Relaxed structures: TaNbC2

One point defect at a time was put into TaNbC2: Nb vacancy; Ta vacancy. The perfect cell has 32 atoms. Its lattice was held, and the atoms relaxed.

A neutral Nb vacancy in TaNbC2 (P4/mmm), 32-atom cell, relaxed in r2SCAN (VASP):
{"group": "I4/mmm", "cell": {"a": 8.949, "c": 8.947}, "sites": [["C", "4d", 0, 0.5, 0.25], ["C", "4e", 0, 0, 0.2514], ["C", "8f", 0.25, 0.25, 0.25], ["C", "8i", 0, 0.2515, 0], ["C", "8j", 0, 0.2499, 0.5], ["Nb", "2b", 0, 0, 0.5], ["Nb", "4c", 0, 0.5, 0], ["Nb", "8h", 0.2443, 0.2443, 0], ["Ta", "16n", 0, 0.2452, 0.2455]]}

A neutral Ta vacancy in TaNbC2 (P4/mmm), 32-atom cell, relaxed in r2SCAN (VASP):
{"group": "I4/mmm", "cell": {"a": 8.949, "c": 8.947}, "sites": [["C", "4d", 0, 0.5, 0.25], ["C", "4e", 0, 0, 0.2532], ["C", "8f", 0.25, 0.25, 0.25], ["C", "8i", 0, 0.2532, 0], ["C", "8j", 0, 0.2501, 0.5], ["Nb", "16n", 0, 0.244, 0.244], ["Ta", "2b", 0, 0, 0.5], ["Ta", "4c", 0, 0.5, 0], ["Ta", "8h", 0.2452, 0.2452, 0]]}
